Relaxed structures: Sb4S3Te3

One point defect at a time was put into a sheet of Sb4S3Te3: Sb-on-S antisite (6-fold site); S vacancy (3-fold site); Te vacancy (6-fold site). The perfect cell has 20 atoms. Its lattice was held, and the atoms relaxed.

A neutral Sb-on-S antisite (6-fold site) in a sheet of Sb4S3Te3, 20-atom cell, relaxed in PBE (VASP):
20
Lattice="4.1246 -7.1449 0 4.1246 7.1449 0 0 0 20.1067" pbc="T T F"
Te 4.125 2.295 6.25
Te 4.125 -4.774 6.426
S 2.067 -1.166 6.713
S 6.183 -1.166 6.713
Sb 4.125 4.846 8.045
Sb 4.125 -2.234 8.135
Sb 2.088 1.088 8.104
Sb 6.161 1.088 8.104
Te 2.062 -3.572 10.053
Sb 0 0 10.053
S 4.125 0 10.053
Te 2.062 3.572 10.053
Sb 2.088 -1.088 12.003
Sb 6.161 -1.088 12.003
Sb 4.125 2.234 11.972
Sb 4.125 -4.846 12.061
S 2.067 1.166 13.394
S 6.183 1.166 13.394
Te 4.125 4.774 13.68
Te 4.125 -2.295 13.856

A neutral S vacancy (3-fold site) in a sheet of Sb4S3Te3, 20-atom cell, relaxed in PBE (VASP):
19
Lattice="4.1246 -7.1449 0 4.1246 7.1449 0 0 0 20.1067" pbc="T T F"
Te 4.186 -4.842 6.474
Te 4.064 2.303 6.474
S 6.187 -1.175 6.809
Sb 2.062 0.835 8.074
Sb 6.187 1.105 8.096
Sb 4.144 -2.165 8.237
Sb 4.105 4.98 8.237
S 4.145 -0.056 10.046
Te 2.062 3.54 9.973
S 4.104 7.089 10.046
Te 2.062 -3.549 10.066
Sb 6.187 -1.1 11.792
Sb 2.062 -1.031 11.834
Sb 4.104 -4.839 12.109
Sb 4.145 2.306 12.109
S 2.062 1.219 13.373
S 6.187 1.172 13.354
Te 4.113 -2.308 13.624
Te 4.136 4.837 13.624

A neutral Te vacancy (6-fold site) in a sheet of Sb4S3Te3, 20-atom cell, relaxed in PBE (VASP):
19
Lattice="4.1246 -7.1449 0 4.1246 7.1449 0 0 0 20.1067" pbc="T T F"
Te 4.198 -4.618 6.113
S 2.185 -1.076 6.494
Te 4.143 2.526 6.549
S 6.04 -1.046 6.692
Sb 4.057 -2.18 7.705
Sb 2.055 1.076 7.903
Sb 6.044 1.032 8.102
Sb 4.273 4.636 8.868
S 4.158 0.206 9.713
Te 6.042 -3.573 10.059
S 4.158 6.938 10.406
Sb 4.273 2.508 11.25
Sb 1.919 -1.033 12.017
Sb 6.18 -1.077 12.215
Sb 4.057 -4.966 12.413
S 1.916 1.045 13.427
S 6.309 1.075 13.625
Te 4.143 4.618 13.57
Te 4.198 -2.528 14.005
